Crystal record: Cd4AsSe2I (I-4)

This crystal was derived from Cd4AsSe2I (I-42m) by rearranging the As and Se atoms into a pattern of space group I-4.

Structure relaxed by HSE06 in the program VASP. Relaxed separately: r2SCAN (VASP) and the machine-learned potential PET-OMat-S.

Computing times, on virtual CPUs of a shared Intel Xeon server
Method | k-points | One run
HSE06 (VASP) | 3×3×3 | 6.3 min on 12 CPUs
r2SCAN (VASP) | 6×6×6 | 3.1 min on 4 CPUs
rSCAN (VASP) | 6×6×6 | 7.8 min on 2 CPUs
HLE17 (VASP) | 6×6×6 | 6.2 min on 2 CPUs
SCAN0 (VASP) | 3×3×3 | 7.8 min on 8 CPUs
PET-OMat-S | n/a | under 1 s on 1 CPU
One run is the wall time to compute the 8-atom cell from scratch, at fixed geometry with those k-points, plus any analysis of its bands, orbitals and charges, which differs between methods. Semilocal runs correct the energies, forces and stresses of HSE06 (VASP) for a coarse k-mesh, and a single run's time leaves them out.

Spin-orbit coupling is left out of the properties listed below, though the crystal holds I. The formation energy's elemental references include the I2 molecule. The HSE06 k-mesh is coarse, which can put its gap about 0.05 eV off.

{"space_group": "I-4 (No. 82)", "abc_angstrom": [6.302, 6.302, 12.626], "angles": [90, 90, 90], "sites": [["Se", "2a", 0, 0, 0], ["As", "2d", 0.5, 0, 0.25], ["Se", "2c", 0, 0.5, 0.25], ["Cd", "8g", 0.2296, 0.2153, 0.1408], ["I", "2b", 0, 0, 0.5]]}

Band gap (eV): HSE06 gives 1.35, r2SCAN gives 0.95
Formation energy (eV/atom): HSE06 gives −0.578, r2SCAN gives −0.590, PET-OMat-S gives −0.477
Volume per atom (Å³): HSE06 gives 31.34, r2SCAN gives 31.17, PET-OMat-S gives 32.40
Bulk modulus (GPa): PET-OMat-S gives 36
Harmonic-mean electron mass (m_e): r2SCAN gives 0.088
Harmonic-mean hole mass (m_e): r2SCAN gives 0.23

In HSE06 the gap is direct; the valence edge is mainly Se p and As p; the conduction edge is mainly Cd s and Se s. SCAN0 typically makes a semiconductor's gap 0.7 eV too wide. The hybrid SCAN0 in the program VASP disagrees on the band gap, giving 2.10 eV. rVV10 in the program VASP disagrees on the band gap, giving 0.24 eV.

At 0 K, PET-OMat-S finds no imaginary vibration in a supercell of 64 atoms.